Crystal record: Sc2TaN3O (Immm)

Sc2TaN3O was built from La2TaN3O (Immm) by replacing La by Sc.

How was it computed?
We optimised the atoms and lattice with plane-wave r2SCAN in our DFT code, keeping the symmetry. For comparison we relaxed it with the hybrid HSE06 (our DFT code) and PBEsol (our DFT code).

Computing times, on virtual CPUs of a shared AMD EPYC server
Method | k-points | One run
r2SCAN (our DFT code) | 10×10×10 | 77 s on 1 CPU
r2SCAN (VASP) | 10×10×10 | not given
PBEsol (our DFT code) | 10×10×10 | 44 s on 1 CPU
r2SCAN (our DFT code, second run) | 10×10×10 | 34 s on 1 CPU
HSE06 (our DFT code) | 10×10×10 | 38 s on 8 CPUs
HISS (our DFT code) | 10×10×10 | 42 s on 8 CPUs
RPA@r2SCAN (VASP) | n/a | not given
One run is the wall time to compute the 7-atom cell from scratch, at fixed geometry with those k-points, plus any analysis of its bands, orbitals and charges, which differs between methods. The RPA's time for a cell covers about twenty starts of its program, on the primitive cell and several k-meshes, which count as one run.

A machine-learned potential finds that this structure, once disturbed, distorts and gains at least 307 meV per atom.

Where are the atoms?
The crystal is orthorhombic (Immm). Its primitive cell in POSCAR format:
Sc2TaN3O
1.0
-3.849 0 0
0 3.9743 0
1.9245 -1.9871 -5.76
N O Sc Ta
3 1 2 1
Direct
0 0.5 0
0.8211 0.8211 0.6422
0.1789 0.1789 0.3578
0.5 0 0
0.6526 0.6526 0.3051
0.3474 0.3474 0.6949
0 0 0

Ta has 4 N at 1.99 to 2.06 and 2 O at 1.92 Å.

What does the calculation predict?
Property | r2SCAN | HSE06 | PBEsol
Band gap (eV) | 0.44 | 1.02 | 0.00
Formation energy (eV/atom) | −1.717 | −1.584 | −1.572
Volume per atom (Å³) | 12.59 | 12.54 | 12.47
Harmonic-mean electron mass (m_e) | 0.239 | 0.249 | n/a
Harmonic-mean hole mass (m_e) | n/a | 0.60 | n/a
Highest TO phonon at Γ (cm⁻¹) | n/a | 847 | 825

In r2SCAN the gap is nearly direct; the valence edge is mainly N p; the conduction edge is mainly Ta d and Sc d. The hybrid HISS in our DFT code disagrees on the band gap, giving 1.52 eV.

What is known of its stability?
At 0 K, PBEsol finds it unstable, with imaginary vibration at the zone centre (down to 348i cm⁻¹). The RPA's numerical error is about 5 meV per atom in a crystal with a clear gap and 15 in one without, or at times three times that, so it doesn't resolve smaller differences. In RPA@r2SCAN (VASP), at the r2SCAN geometry, this crystal's formation energy from the elements is −1.571 eV/atom.